Computed properties of Ti2TaGeSi5 (C2)

This crystal was derived from Ti2MoGeSi5 (C2; itself made from Ti2MoSi6 by substitution) by replacing Mo by Ta.

The geometry is from r2SCAN (our DFT code, 500 eV cutoff) under symmetry constraints. Values from the hybrid HSE06 (our DFT code) and PBEsol (our DFT code) follow a separate relaxation.

Computing times, on virtual CPUs of a shared AMD EPYC server
Method | k-points | One run
r2SCAN (our DFT code) | 8×8×5 | 88 s on 1 CPU
PBEsol (our DFT code) | 8×8×5 | 62 s on 1 CPU
r2SCAN+SOC (our DFT code) | 8×8×5 | 1.7 min on 2 CPUs
OFR2 (VASP) | 8×8×5 | not given
HSE06 (our DFT code) | 8×8×5 | 75 s on 6 CPUs
PBEsol+DMFT (w2dynamics) | 8×8×6 | not given
One run is the wall time to compute the 9-atom cell from scratch, at fixed geometry with those k-points, plus any analysis of its bands, orbitals and charges, which differs between methods. DMFT's k-points and times are for primitive cells, which can have fewer atoms, and one run covers its bands and all the iterations of its loop.

The resistivity is only the part that phonons cause in a perfect, ordered crystal, by the Boltzmann equation with harmonic phonons and no thermal expansion. In tests, half of 74 compounds measured 1.1 to 2 times r2SCAN's value, or 1.2 to 2.1 times PBEsol's, in part from their defects. A quarter measured more, carbides often several times as much, and a few about a third less than was computed. Spin-orbit coupling is left out, and can matter with Ta: in tests with Ta, W, Re, Ir and Pt, leaving it out put the resistivity 4 to 36% low. The mean over directions is the inverse of the mean conductivity, and is near a polycrystal's value. HSE06 tends to make a metal's bands too wide and its moments too large, so a GGA is often nearer to measurement.

Method | Formation energy (eV/atom) | Volume per atom (Å³) | Resistivity from phonons at 300 K (mean over directions), in μΩ cm | Bulk modulus (GPa)
r2SCAN | −0.471 | 14.41 | 13.4 | n/a
HSE06 | −0.532 | 14.32 | n/a | n/a
PBEsol | −0.607 | 14.24 | 13.1 | 164

It has no band gap in r2SCAN. It has none in HSE06 either. Dynamical mean-field theory (PBEsol+DMFT in w2dynamics; U = 3.7 eV and J = 0.57 eV on Ti d) describes the paramagnet at 600 K. Such results depend on U and J. The paramagnet is a Fermi liquid. It has a mass enhancement of 1.1 and no large unscreened d moment.

At 0 K, r2SCAN finds no imaginary vibration in a supercell of 162 atoms.

The crystal is monoclinic (C2). Its primitive cell in POSCAR format:
Ti2TaGeSi5
1.0
2.3856 -4.122 0.0002
2.3856 4.122 0.0002
0.0006 0 6.5922
Si Ti Ge Ta
5 2 1 1
Direct
0.1628 0.8372 0
0.1628 0.3197 0.6601
0.6803 0.8372 0.3399
0.8446 0.6831 0.6651
0.3169 0.1554 0.3349
0.498 0.9984 0.666
0.0016 0.502 0.334
0.834 0.166 0
0.499 0.501 0